Relaxed structures: V2Cr2GaSe8

Films of V2Cr2GaSe8 with (110) faces were cut to different thicknesses. Each has the bulk's composition, and bare surfaces. Indices refer to the conventional cell of the ordered crystal (Imm2). On the cubic axes of the simpler crystal in which V and Cr aren't told apart, (110) is of the type {100}. The in-plane lattice was held at the bulk's, and all atoms relaxed.

V2Cr2GaSe8 (Imm2), spin-polarized, relaxed in r2SCAN:
{"group": "Imm2", "cell": {"a": 7.309, "b": 7.366, "c": 10.356}, "sites": [["Cr", "4d", 0, 0.2345, 0.6209], ["Ga", "2a", 0, 0, 0.9965], ["Se", "4c", 0.2338, 0.5, 0.6356], ["Se", "4c", 0.2425, 0, 0.6269], ["Se", "4d", 0, 0.2512, 0.3779], ["Se", "4d", 0, 0.2749, 0.867], ["V", "4c", 0.2161, 0, 0.3913]]}

V2Cr2GaSe8 (Imm2), spin-polarized, relaxed in PBEsol:
{"group": "Imm2", "cell": {"a": 7.015, "b": 7.244, "c": 9.907}, "sites": [["Cr", "4d", 0, 0.2322, 0.6109], ["Ga", "2a", 0, 0, 0.9893], ["Se", "4c", 0.23, 0.5, 0.6393], ["Se", "4c", 0.2496, 0.5, 0.136], ["Se", "4d", 0, 0.2657, 0.3695], ["Se", "4d", 0, 0.2846, 0.8657], ["V", "4c", 0.1952, 0, 0.4016]]}

The (110) surface of V2Cr2GaSe8 (Imm2), 5.0 Å film, spin-polarized, relaxed in r2SCAN:
13
Lattice="7.3297 0.0567 0 -0.0707 7.3296 0 0 0 15.8687" pbc="T T F"
Se 1.658 7.233 6.41
Se 1.781 3.574 6.536
Se 5.794 3.612 6.473
Se 5.739 7.265 6.471
Cr 0.143 1.747 7.074
V 0.103 5.382 7.079
Ga 3.799 3.626 7.934
Cr 1.913 7.267 8.795
V 5.548 7.29 8.79
Se 3.782 1.607 9.333
Se 0.074 5.572 9.397
Se 3.75 5.62 9.396
Se 0.113 1.492 9.458

The (110) surface of V2Cr2GaSe8 (Imm2), 5.0 Å film, spin-polarized, relaxed in PBEsol:
13
Lattice="7.068 -0.0013 0 -0.1241 7.0669 0 0 0 15.8687" pbc="T T F"
Se 1.702 7.034 6.423
Se 5.291 7.009 6.446
Se 5.609 3.444 6.517
Se 1.552 3.473 6.564
Cr 0.085 1.532 7.091
V -0.043 5.485 7.074
Ga 3.577 3.407 7.934
Cr 1.639 6.95 8.778
V 5.593 6.891 8.794
Se 3.678 1.383 9.304
Se 0.168 1.596 9.446
Se 0.081 5.184 9.422
Se 3.578 5.439 9.351

The (110) surface of V2Cr2GaSe8 (Imm2), 10.1 Å film, spin-polarized, relaxed in r2SCAN:
26
Lattice="7.3297 0.0567 0 -0.0707 7.3296 0 0 0 20.9075" pbc="T T F"
Se 1.785 3.54 6.369
Se 5.8 3.594 6.373
Se 5.754 7.19 6.535
Se 1.767 7.208 6.621
Cr 0.148 1.691 6.891
V 0.148 5.369 7.045
Ga 3.803 3.527 7.744
V 5.738 7.241 8.937
Cr 1.891 7.196 9.127
Se 3.856 1.575 9.246
Se 3.82 5.501 9.221
Se 0.213 1.607 9.266
Se 0.145 5.389 9.35
Se 2.045 3.522 11.557
Se 5.592 3.581 11.642
Se 2.093 7.199 11.687
Se 5.496 7.222 11.662
Cr 3.821 5.3 11.78
V 3.87 1.816 11.971
Ga 0.119 7.147 13.164
V 2.024 3.525 13.862
Cr 5.677 3.518 14.016
Se 3.835 5.176 14.287
Se 3.818 1.832 14.372
Se 0.222 1.816 14.535
Se 0.168 5.129 14.539

The (110) surface of V2Cr2GaSe8 (Imm2), 10.1 Å film, spin-polarized, relaxed in PBEsol:
26
Lattice="7.068 -0.0013 0 -0.1241 7.0669 0 0 0 20.9075" pbc="T T F"
Se 5.623 3.441 6.499
Se 1.542 3.452 6.498
Se 5.266 6.965 6.569
Se 1.777 6.988 6.671
Cr 0.062 1.494 7.016
V -0.017 5.489 7.13
Ga 3.572 3.357 7.794
V 5.67 6.9 8.955
Cr 1.637 6.934 9.145
Se 3.727 1.453 9.324
Se 0.175 1.694 9.338
Se 3.625 5.332 9.268
Se 0.082 5.101 9.427
Se 1.852 3.361 11.481
Se 5.512 3.394 11.569
Se 2.022 6.908 11.639
Se 5.209 6.942 11.583
Cr 3.658 4.948 11.762
V 3.677 1.913 11.952
Ga 0.048 6.821 13.113
V 2.242 3.269 13.778
Cr 5.314 3.278 13.892
Se 3.709 5.089 14.237
Se 3.749 1.51 14.339
Se 0.22 1.806 14.408
Se 0.178 4.793 14.409

The (110) surface of V2Cr2GaSe8 (Imm2), 15.1 Å film, spin-polarized, relaxed in r2SCAN:
39
Lattice="7.3297 0.0567 0 -0.0707 7.3296 0 0 0 25.9463" pbc="T T F"
Se 1.822 3.49 6.301
Se 5.842 3.545 6.307
Se 5.796 7.138 6.464
Se 1.807 7.157 6.558
Cr 0.187 1.641 6.829
V 0.189 5.316 6.984
Ga 3.841 3.484 7.676
V 5.767 7.189 8.864
Cr 1.938 7.141 9.061
Se 3.889 1.538 9.184
Se 0.254 1.554 9.202
Se 3.859 5.434 9.173
Se 0.184 5.336 9.289
Se 2.155 7.162 11.611
Se 5.511 7.19 11.557
Se 2.071 3.483 11.652
Se 5.67 3.543 11.702
Cr 3.871 5.232 11.766
V 3.922 1.853 11.911
Ga 0.15 7.075 12.973
V 2.264 3.483 14.035
Cr 5.643 3.491 14.181
Se 3.923 5.26 14.245
Se 3.925 1.66 14.295
Se 0.272 1.752 14.335
Se 0.242 5.107 14.389
Se 1.957 7.14 16.744
Se 5.74 7.136 16.658
Se 1.949 3.444 16.762
Se 5.846 3.482 16.774
Cr 0.256 1.534 16.885
V 0.238 5.363 17.082
Ga 3.895 3.43 18.27
V 5.721 7.141 18.962
Cr 2.046 7.074 19.117
Se 0.274 1.403 19.388
Se 0.185 5.391 19.482
Se 3.937 1.412 19.646
Se 3.922 5.432 19.639

The (110) surface of V2Cr2GaSe8 (Imm2), 15.1 Å film, spin-polarized, relaxed in PBEsol:
39
Lattice="7.068 -0.0013 0 -0.1241 7.0669 0 0 0 25.9463" pbc="T T F"
Se 1.584 3.41 6.509
Se 5.694 3.375 6.522
Se 5.333 6.898 6.593
Se 1.823 6.968 6.647
Cr 0.12 1.433 7.097
V 0.06 5.436 7.146
Ga 3.624 3.344 7.796
V 5.667 6.894 8.989
Cr 1.588 6.931 9.081
Se 3.708 1.447 9.332
Se 3.605 5.313 9.258
Se 0.18 1.682 9.412
Se 0.076 5.091 9.458
Se 2.036 6.906 11.583
Se 5.173 6.932 11.571
Se 1.805 3.353 11.666
Se 5.531 3.413 11.739
Cr 3.622 4.924 11.773
V 3.709 1.948 11.979
Ga 0.056 6.784 12.973
V 2.349 3.285 13.967
Cr 5.326 3.249 14.174
Se 3.782 5.132 14.207
Se 3.786 1.405 14.28
Se 0.268 1.7 14.364
Se 0.239 4.837 14.376
Se 2.02 6.818 16.534
Se 5.43 6.774 16.488
Se 1.848 3.275 16.615
Se 5.715 3.24 16.688
Cr 0.3 1.252 16.865
V 0.192 5.329 16.957
Ga 3.746 3.224 18.15
Cr 1.772 6.754 18.849
V 5.776 6.764 18.8
Se 0.333 1.487 19.3
Se 3.848 1.186 19.437
Se 0.202 4.996 19.354
Se 3.742 5.294 19.425
